Relaxed structures: NiPtBi3

A uniaxial stress strained NiPtBi3 along [001]. Positive strain is tensile. Indices refer to the conventional cell of the ordered crystal (P21/m). The atoms and the rest of the lattice relaxed, so that the only stress is the imposed one.

NiPtBi3 (P21/m), -1.5% uniaxial strain along [001], relaxed in r2SCAN:
{"group": "P2_1/m", "cell": {"a": 7.522, "b": 4.142, "c": 7.574, "beta": 96.29}, "sites": [["Bi", "2e", 0.0321, 0.25, 0.7014], ["Bi", "2e", 0.2881, 0.75, 0.9713], ["Bi", "2e", 0.353, 0.25, 0.3572], ["Ni", "2e", 0.0862, 0.25, 0.0681], ["Pt", "2e", 0.2731, 0.75, 0.5894]]}

NiPtBi3 (P21/m), -1.5% uniaxial strain along [001], relaxed in PBEsol:
{"group": "P2_1/m", "cell": {"a": 7.434, "b": 4.095, "c": 7.524, "beta": 95.77}, "sites": [["Bi", "2e", 0.0294, 0.25, 0.7004], ["Bi", "2e", 0.2945, 0.75, 0.9733], ["Bi", "2e", 0.3534, 0.25, 0.3559], ["Ni", "2e", 0.0847, 0.25, 0.0694], ["Pt", "2e", 0.2715, 0.75, 0.592]]}

NiPtBi3 (P21/m), -1.5% uniaxial strain along [001], relaxed in HSE06:
{"group": "P2_1/m", "cell": {"a": 7.463, "b": 4.144, "c": 7.511, "beta": 93.11}, "sites": [["Bi", "2e", 0.0271, 0.25, 0.7023], ["Bi", "2e", 0.29, 0.75, 0.9718], ["Bi", "2e", 0.3578, 0.25, 0.3595], ["Ni", "2e", 0.085, 0.25, 0.0709], ["Pt", "2e", 0.269, 0.75, 0.5937]]}

NiPtBi3 (P21/m), -0.75% uniaxial strain along [001], relaxed in r2SCAN:
{"group": "P2_1/m", "cell": {"a": 7.575, "b": 4.114, "c": 7.579, "beta": 96.19}, "sites": [["Bi", "2e", 0.0292, 0.75, 0.7127], ["Bi", "2e", 0.2985, 0.25, 0.9694], ["Bi", "2e", 0.3566, 0.75, 0.354], ["Ni", "2e", 0.0688, 0.75, 0.0857], ["Pt", "2e", 0.4105, 0.75, 0.7263]]}

NiPtBi3 (P21/m), -0.75% uniaxial strain along [001], relaxed in PBEsol:
{"group": "P2_1/m", "cell": {"a": 7.491, "b": 4.068, "c": 7.525, "beta": 95.79}, "sites": [["Bi", "2e", 0.0283, 0.25, 0.7003], ["Bi", "2e", 0.2937, 0.75, 0.9728], ["Bi", "2e", 0.3544, 0.25, 0.3552], ["Ni", "2e", 0.0845, 0.25, 0.0696], ["Pt", "2e", 0.2722, 0.75, 0.592]]}

NiPtBi3 (P21/m), -0.75% uniaxial strain along [001], relaxed in HSE06:
{"group": "P2_1/m", "cell": {"a": 7.519, "b": 4.109, "c": 7.52, "beta": 94.0}, "sites": [["Bi", "2e", 0.027, 0.25, 0.7022], ["Bi", "2e", 0.2897, 0.75, 0.9717], ["Bi", "2e", 0.3576, 0.25, 0.3582], ["Ni", "2e", 0.0861, 0.25, 0.0706], ["Pt", "2e", 0.2707, 0.75, 0.5932]]}

NiPtBi3 (P21/m), +0.75% uniaxial strain along [001], relaxed in r2SCAN:
{"group": "P2_1/m", "cell": {"a": 7.578, "b": 4.06, "c": 7.694, "beta": 96.1}, "sites": [["Bi", "2e", 0.0299, 0.75, 0.7142], ["Bi", "2e", 0.2981, 0.25, 0.972], ["Bi", "2e", 0.3559, 0.75, 0.3557], ["Ni", "2e", 0.07, 0.75, 0.0848], ["Pt", "2e", 0.41, 0.75, 0.7252]]}

NiPtBi3 (P21/m), +0.75% uniaxial strain along [001], relaxed in PBEsol:
{"group": "P2_1/m", "cell": {"a": 7.523, "b": 4.017, "c": 7.604, "beta": 95.94}, "sites": [["Bi", "2e", 0.0278, 0.75, 0.7079], ["Bi", "2e", 0.2999, 0.25, 0.9735], ["Bi", "2e", 0.3541, 0.75, 0.3561], ["Ni", "2e", 0.0701, 0.75, 0.0841], ["Pt", "2e", 0.408, 0.75, 0.7267]]}

NiPtBi3 (P21/m), +0.75% uniaxial strain along [001], relaxed in HSE06:
{"group": "P2_1/m", "cell": {"a": 7.54, "b": 4.041, "c": 7.631, "beta": 95.05}, "sites": [["Bi", "2e", 0.0292, 0.75, 0.711], ["Bi", "2e", 0.2972, 0.25, 0.9737], ["Bi", "2e", 0.3563, 0.75, 0.3575], ["Ni", "2e", 0.0711, 0.75, 0.0871], ["Pt", "2e", 0.4074, 0.75, 0.7264]]}

NiPtBi3 (P21/m), +1.5% uniaxial strain along [001], relaxed in r2SCAN:
{"group": "P2_1/m", "cell": {"a": 7.573, "b": 4.041, "c": 7.751, "beta": 96.16}, "sites": [["Bi", "2e", 0.0301, 0.75, 0.7152], ["Bi", "2e", 0.2981, 0.25, 0.973], ["Bi", "2e", 0.3556, 0.75, 0.3564], ["Ni", "2e", 0.0704, 0.75, 0.0843], ["Pt", "2e", 0.4098, 0.75, 0.7248]]}

NiPtBi3 (P21/m), +1.5% uniaxial strain along [001], relaxed in PBEsol:
{"group": "P2_1/m", "cell": {"a": 7.525, "b": 3.991, "c": 7.661, "beta": 96.14}, "sites": [["Bi", "2e", 0.0279, 0.75, 0.7086], ["Bi", "2e", 0.2999, 0.25, 0.9743], ["Bi", "2e", 0.3539, 0.75, 0.3568], ["Ni", "2e", 0.0703, 0.75, 0.084], ["Pt", "2e", 0.4077, 0.75, 0.7262]]}

NiPtBi3 (P21/m), +1.5% uniaxial strain along [001], relaxed in HSE06:
{"group": "P2_1/m", "cell": {"a": 7.543, "b": 4.016, "c": 7.688, "beta": 95.4}, "sites": [["Bi", "2e", 0.0294, 0.75, 0.7116], ["Bi", "2e", 0.297, 0.25, 0.9741], ["Bi", "2e", 0.3559, 0.75, 0.3579], ["Ni", "2e", 0.0712, 0.75, 0.0873], ["Pt", "2e", 0.4074, 0.75, 0.7255]]}

NiPtBi3 (P21/m), +1.5% uniaxial strain along [001], other dimensions held, relaxed in r2SCAN:
{"group": "P2_1/m", "cell": {"a": 7.581, "b": 4.084, "c": 7.751, "beta": 96.13}, "sites": [["Bi", "2e", 0.0307, 0.75, 0.7178], ["Bi", "2e", 0.2985, 0.25, 0.9721], ["Bi", "2e", 0.3564, 0.75, 0.3562], ["Ni", "2e", 0.0699, 0.75, 0.084], ["Pt", "2e", 0.4113, 0.75, 0.7252]]}

NiPtBi3 (P21/m), +1.5% uniaxial strain along [001], other dimensions held, relaxed in PBEsol:
{"group": "P2_1/m", "cell": {"a": 7.527, "b": 4.04, "c": 7.661, "beta": 95.94}, "sites": [["Bi", "2e", 0.0285, 0.75, 0.7113], ["Bi", "2e", 0.3004, 0.25, 0.9737], ["Bi", "2e", 0.3545, 0.75, 0.3567], ["Ni", "2e", 0.0699, 0.75, 0.0833], ["Pt", "2e", 0.4092, 0.75, 0.7268]]}

NiPtBi3 (P21/m), +1.5% uniaxial strain along [001], other dimensions held, relaxed in HSE06:
{"group": "P2_1/m", "cell": {"a": 7.539, "b": 4.065, "c": 7.688, "beta": 94.82}, "sites": [["Bi", "2e", 0.03, 0.75, 0.715], ["Bi", "2e", 0.2978, 0.25, 0.974], ["Bi", "2e", 0.3565, 0.75, 0.3587], ["Ni", "2e", 0.0711, 0.75, 0.0855], ["Pt", "2e", 0.4091, 0.75, 0.7268]]}
